Relaxed structures: GaAl3In2N6

In GaAl3In2N6, one Ga atom in 4 was replaced by Zn or Cd. All runs used one cell of 48 atoms, in which the atoms and the lattice relaxed.

Zn substituting for Ga in GaAl3In2N6 (P3m1), 1 in 4, spin-polarized, relaxed in PBE (VASP):
{"group": "P3m1", "cell": {"a": 6.556, "c": 16.171}, "sites": [["Al", "1a", 0, 0, 0.3331], ["Al", "1a", 0, 0, 0.9866], ["Al", "1c", "2/3", "1/3", 0.8366], ["Al", "3d", 0.0006, 0.5003, 0.9885], ["Al", "3d", 0.1655, 0.3309, 0.837], ["Al", "3d", 0.5001, 0.0001, 0.3328], ["Ga", "3d", 0.0024, 0.5012, 0.6804], ["In", "1c", "2/3", "1/3", 0.1622], ["In", "1c", "2/3", "1/3", 0.5065], ["In", "3d", 0.1663, 0.3326, 0.1618], ["In", "3d", 0.167, 0.334, 0.5073], ["N", "1a", 0, 0, 0.1047], ["N", "1a", 0, 0, 0.4493], ["N", "1a", 0, 0, 0.8088], ["N", "1c", "2/3", "1/3", 0.2981], ["N", "1c", "2/3", "1/3", 0.6412], ["N", "1c", "2/3", "1/3", 0.9547], ["N", "3d", 0.1666, 0.3331, 0.298], ["N", "3d", 0.1677, 0.3354, 0.9553], ["N", "3d", 0.1708, 0.3417, 0.6399], ["N", "3d", 0.5, 0, 0.8029], ["N", "3d", 0.5, 0.0001, 0.4487], ["N", "3d", 0.5001, 0.0003, 0.1059], ["Zn", "1a", 0, 0, 0.6823]]}

Cd substituting for Ga in GaAl3In2N6 (P3m1), 1 in 4, spin-polarized, relaxed in PBE (VASP):
{"group": "P3m1", "cell": {"a": 6.587, "c": 16.234}, "sites": [["Al", "1a", 0, 0, 0.3324], ["Al", "1a", 0, 0, 0.9862], ["Al", "1c", "2/3", "1/3", 0.8374], ["Al", "3d", 0.0008, 0.5004, 0.9906], ["Al", "3d", 0.1669, 0.3338, 0.8402], ["Al", "3d", 0.5005, 0.001, 0.3317], ["Cd", "1a", 0, 0, 0.6828], ["Ga", "3d", 0.0027, 0.5014, 0.6802], ["In", "1c", "2/3", "1/3", 0.1625], ["In", "1c", "2/3", "1/3", 0.5057], ["In", "3d", 0.1659, 0.3317, 0.1616], ["In", "3d", 0.1682, 0.3363, 0.5036], ["N", "1a", 0, 0, 0.1044], ["N", "1a", 0, 0, 0.4487], ["N", "1a", 0, 0, 0.8193], ["N", "1c", "2/3", "1/3", 0.2973], ["N", "1c", "2/3", "1/3", 0.6413], ["N", "1c", "2/3", "1/3", 0.9554], ["N", "3d", 0.0005, 0.5003, 0.8032], ["N", "3d", 0.1665, 0.3329, 0.2976], ["N", "3d", 0.1692, 0.3384, 0.9574], ["N", "3d", 0.1808, 0.3616, 0.6353], ["N", "3d", 0.5003, 0.0006, 0.1071], ["N", "3d", 0.5013, 0.0025, 0.4471]]}
